Relaxed structures: In2GaAs3

The Ga and In atoms of In2GaAs3 were arranged in different patterns on the sites that they share. All patterns used one cell of 12 atoms with 6 of these sites, and the atoms and the lattice relaxed.

In2GaAs3 (Cm), Imm2 order, relaxed in PBE (Quantum ESPRESSO):
{"group": "Cm", "cell": {"a": 7.41, "b": 12.818, "c": 4.263, "beta": 125.12}, "sites": [["As", "2a", 0.0243, 0.5, 0.0241], ["As", "4b", 0.4869, 0.3405, 0.9869], ["Ga", "2a", 0.2517, 0.5, 0.7516], ["In", "4b", 0.2502, 0.164, 0.7503]]}

In2GaAs3 (Cm), Cm order, relaxed in PBE (Quantum ESPRESSO):
{"group": "Cm", "cell": {"a": 7.401, "b": 12.823, "c": 7.412, "beta": 109.41}, "sites": [["As", "2a", 0.3339, 0.5, 0.9973], ["As", "2a", 0.3447, 0, 0.4922], ["As", "4b", 0.3214, 0.3246, 0.491], ["As", "4b", 0.3374, 0.1655, 0.0179], ["Ga", "4b", 0.4572, 0.1662, 0.376], ["In", "2a", 0.4572, 0, 0.8749], ["In", "2a", 0.4576, 0.5, 0.3761], ["In", "4b", 0.4576, 0.33, 0.8745]]}
